Tetragonal Fe3Co3Ni2 from first principles

Fe3Co3Ni2 was derived from Fe3Co3Pt2 (Pmm2; itself made from Co by substitution) by replacing Pt by Ni.

Method
PBEsol: plane-wave DFT (VASP), gave the structure
MACE-MPA-0: machine-learned potential, relaxed for itself

Computing times, on virtual CPUs of a shared AMD EPYC server
Method | k-points | One run
PBEsol (VASP) | 15×15×3 | not given
r2SCAN (Quantum ESPRESSO) | 15×15×3 | 32 min on 16 CPUs
MACE-MPA-0 | n/a | under 1 s on 1 CPU
PBEsol+DMFT (w2dynamics) | 14×14×4 | not given
One run is the wall time to compute the 8-atom cell from scratch, at fixed geometry with those k-points, plus any analysis of its bands, orbitals and charges, which differs between methods. DMFT's k-points and times are for primitive cells, which can have fewer atoms, and one run covers its bands and all the iterations of its loop.

The anisotropy is the energy with the spins across an axis, as a mean over such directions, less that with them along it. Here that axis is the crystal's main axis of symmetry. It is the spin-orbit part alone, with no dipolar or shape energy, for a perfectly ordered crystal at 0 K, from the magnetic force theorem on a finer k-mesh than the one listed (in the first method, 23×23×6). In tests on 17 metals, PBEsol gave the measured sign for 16, but came within a factor of two for only 10. The spins were started parallel, and another order may lie lower.

Structure
{"space_group": "P4mm (No. 99)", "abc_angstrom": [2.836, 2.836, 10.754], "angles": [90, 90, 90], "sites": [["Fe", "1b", 0.5, 0.5, 0.8753], ["Fe", "1b", 0.5, 0.5, 0.6182], ["Fe", "1b", 0.5, 0.5, 0.132], ["Co", "1a", 0, 0, 0.004], ["Co", "1a", 0, 0, 0.7485], ["Co", "1a", 0, 0, 0.4967], ["Ni", "1b", 0.5, 0.5, 0.3741], ["Ni", "1a", 0, 0, 0.2512]]}

Properties
Property | Method and value
Formation energy (eV/atom) | PBEsol gives 0.007, MACE-MPA-0 gives 0.001
Spin moment per atom (μB) | PBEsol gives 1.77
Volume per atom (Å³) | PBEsol gives 10.81, MACE-MPA-0 gives 11.52
Magnetocrystalline anisotropy (positive for an easy axis), in meV/atom | PBEsol gives −0.008

It has no band gap in PBEsol, and the states at the Fermi level are mainly Ni d, Fe d and Co d. LDA in the program GPAW has no result, as it didn't converge within the allowed steps. The force field EAM has no result, as it relaxes the crystal to another structure. Dynamical mean-field theory (PBEsol+DMFT in w2dynamics; U = 7.3 eV and J = 0.88 eV on Co d; U = 6.6 eV and J = 0.82 eV on Fe d; U = 8.5 eV and J = 0.93 eV on Ni d) describes the paramagnet at 600 K. Such results depend on U and J. The paramagnet is a bad metal, in which d electrons of Fe scatter too strongly to form quasiparticles, so it has no mass enhancement. It has unscreened d moments of up to 2.4 μB.

Stability
At 0 K, MACE-MPA-0 finds it unstable, with imaginary vibration in a supercell of 32 atoms (down to 62i cm⁻¹).